Relaxed structures: In2Ga2PAs3

In In2Ga2PAs3, every In atom was replaced by Al or Sb. Each began in the structure of In2Ga2PAs3, and the atoms and the lattice relaxed within its symmetry.

In2Ga2PAs3 (Pm), relaxed in PBEsol (VASP):
{"group": "Pm", "cell": {"a": 5.801, "b": 4.1, "c": 8.263, "beta": 90.09}, "sites": [["As", "1a", 0.2288, 0, 0.0119], ["As", "1b", 0.7287, 0.5, 0.7349], ["As", "1b", 0.7683, 0.5, 0.2671], ["Ga", "1a", 0.0073, 0, 0.2648], ["Ga", "1b", 0.4903, 0.5, 0.4911], ["In", "1a", 0.0043, 0, 0.7347], ["In", "1b", 0.5044, 0.5, 0.0091], ["P", "1a", 0.2679, 0, 0.4864]]}

Al2Ga2PAs3 (Pm), relaxed in PBEsol (VASP):
{"group": "Pm", "cell": {"a": 5.608, "b": 3.971, "c": 7.951, "beta": 90.03}, "sites": [["Al", "1a", 0.0043, 0, 0.2571], ["Al", "1b", 0.5035, 0.5, 0], ["As", "1a", 0.2485, 0, 0.9992], ["As", "1b", 0.7493, 0.5, 0.2545], ["As", "1b", 0.7507, 0.5, 0.7462], ["Ga", "1a", 0.0048, 0, 0.7417], ["Ga", "1b", 0.4878, 0.5, 0.501], ["P", "1a", 0.2511, 0, 0.5002]]}
